Orthorhombic BaAgCuS2 from first principles

This crystal was built from BaAgCuSe2 (Cmme) by replacing Se by S.

The geometry is from HSE06 (our DFT code, 420 eV cutoff) under symmetry constraints. Values from r2SCAN (our DFT code), r2SCAN+SOC (our DFT code) and the machine-learned potential MACE-MPA-0 follow a separate relaxation.

Computing times, on virtual CPUs of a shared AMD EPYC server
Method | k-points | One run
HSE06 (our DFT code) | 5×5×4 | 49 s on 4 CPUs
r2SCAN (our DFT code) | 5×5×4 | 64 s on 1 CPU
r2SCAN+SOC (our DFT code) | 5×5×4 | 65 s on 2 CPUs
DD-RSH-CAM (our DFT code) | 3×3×2 | 83 s on 1 CPU
MACE-MPA-0 | n/a | under 1 s on 1 CPU
One run is the wall time to compute the 10-atom cell from scratch, at fixed geometry with those k-points, plus any analysis of its bands, orbitals and charges, which differs between methods. One run of DD-RSH-CAM (our DFT code) leaves out the run for its permittivity.

The formation energy's elemental references include the S8 molecule.

Property | HSE06 | r2SCAN | r2SCAN+SOC | MACE-MPA-0
Band gap (eV) | 2.10 | 1.39 | 1.39 | n/a
Formation energy (eV/atom) | −1.060 | −1.088 | −1.087 | −0.892
Volume per atom (Å³) | 22.18 | 22.01 | 22.00 | 22.96
Bulk modulus (GPa) | n/a | n/a | n/a | 48
Harmonic-mean hole mass (m_e) | n/a | 0.69 | 0.69 | n/a
Shear modulus (GPa) | n/a | n/a | n/a | 13

In HSE06 the gap is indirect. Local-orbital LDA in the program SIESTA disagrees on the band gap, giving 0.85 eV.

At 0 K, PBEsol in our DFT code finds no imaginary vibration at the zone centre, though MACE-MPA-0 finds a vibration that is very soft or unstable.

The crystal is orthorhombic (Cmme). Its primitive cell in extended XYZ format, in Å:
10
Lattice="2.9644 -6.8279 0 2.9644 6.8279 0 0 0 5.4794" pbc="T T T"
Cu 0 0 2.74
Cu 2.964 0 2.74
S 2.964 -5.104 4.074
S 2.964 5.104 1.405
S 2.964 -1.724 4.074
S 2.964 1.724 1.405
Ag 1.482 0 0
Ag 4.447 0 0
Ba 2.964 -3.414 1.348
Ba 2.964 3.414 4.131